Relaxed structures: Mo3WS8

Biaxial strain was applied to a sheet of Mo3WS8 in its plane. Positive strain is tensile. Only the atoms relaxed in the strained cells.

A sheet of Mo3WS8, relaxed in LDA (GPAW):
12
Lattice="3.1181 5.4007 0 -6.2362 0 0 0 0 16.1353" pbc="T T F"
S -3.118 1.8 6.515
S 0 1.8 6.515
S -1.559 4.501 6.515
S 1.559 4.501 6.515
Mo -1.559 2.704 8.068
W 1.559 2.7 8.068
Mo -3.115 5.399 8.068
Mo -0.003 5.399 8.068
S -3.118 1.8 9.621
S 0 1.8 9.621
S -1.559 4.501 9.62
S 1.559 4.501 9.621

A sheet of Mo3WS8, +0.8% biaxial strain in its plane, relaxed in PBE (VASP):
12
Lattice="3.2103 5.5603 0 -6.4205 0 0 0 0 16.1353" pbc="T T F"
S -3.212 1.855 6.512
S 0.002 1.855 6.512
S -1.605 4.634 6.512
S 1.605 4.631 6.512
Mo -1.605 2.786 8.068
W 1.605 2.78 8.068
Mo -3.206 5.558 8.068
Mo -0.005 5.558 8.068
S -3.212 1.855 9.624
S 0.002 1.855 9.624
S -1.605 4.634 9.624
S 1.605 4.631 9.624

A sheet of Mo3WS8, +0.8% biaxial strain in its plane, relaxed in LDA (GPAW):
12
Lattice="3.143 5.4438 0 -6.286 0 0 0 0 16.1353" pbc="T T F"
S -3.144 1.815 6.523
S 0.001 1.815 6.523
S -1.571 4.536 6.524
S 1.571 4.536 6.523
Mo -1.571 2.726 8.068
W 1.571 2.722 8.068
Mo -3.139 5.442 8.068
Mo -0.004 5.442 8.068
S -3.144 1.815 9.612
S 0.001 1.815 9.612
S -1.571 4.536 9.611
S 1.571 4.536 9.612

A sheet of Mo3WS8, +1.6% biaxial strain in its plane, relaxed in PBE (VASP):
12
Lattice="3.2357 5.6045 0 -6.4715 0 0 0 0 16.1353" pbc="T T F"
S -3.238 1.87 6.52
S 0.003 1.87 6.52
S -1.618 4.67 6.52
S 1.618 4.667 6.52
Mo -1.618 2.808 8.068
W 1.618 2.802 8.068
Mo -3.231 5.601 8.068
Mo -0.005 5.601 8.068
S -3.238 1.87 9.615
S 0.003 1.87 9.615
S -1.618 4.67 9.615
S 1.618 4.667 9.615

A sheet of Mo3WS8, +1.6% biaxial strain in its plane, relaxed in LDA (GPAW):
12
Lattice="3.1679 5.487 0 -6.3358 0 0 0 0 16.1353" pbc="T T F"
S -3.169 1.83 6.532
S 0.001 1.83 6.532
S -1.584 4.572 6.532
S 1.584 4.571 6.532
Mo -1.584 2.748 8.068
W 1.584 2.744 8.068
Mo -3.164 5.485 8.068
Mo -0.004 5.485 8.068
S -3.169 1.83 9.603
S 0.001 1.83 9.603
S -1.584 4.572 9.603
S 1.584 4.571 9.603

A sheet of Mo3WS8, +3.2% biaxial strain in its plane, relaxed in PBE (VASP):
12
Lattice="3.2867 5.6927 0 -6.5734 0 0 0 0 16.1353" pbc="T T F"
S -3.291 1.9 6.536
S 0.004 1.9 6.536
S -1.643 4.744 6.535
S 1.643 4.739 6.536
W 1.643 2.846 8.068
Mo -1.643 2.853 8.068
Mo -3.281 5.689 8.068
Mo -0.006 5.689 8.068
S -3.291 1.9 9.599
S 0.004 1.9 9.599
S -1.643 4.744 9.6
S 1.643 4.739 9.599

A sheet of Mo3WS8, +3.2% biaxial strain in its plane, relaxed in LDA (GPAW):
12
Lattice="3.2178 5.5734 0 -6.4356 0 0 0 0 16.1353" pbc="T T F"
S -3.221 1.859 6.549
S 0.003 1.859 6.549
S -1.609 4.645 6.548
S 1.609 4.641 6.549
Mo -1.609 2.792 8.068
W 1.609 2.787 8.068
Mo -3.213 5.571 8.068
Mo -0.005 5.571 8.068
S -3.221 1.859 9.587
S 0.003 1.859 9.587
S -1.609 4.645 9.587
S 1.609 4.641 9.587
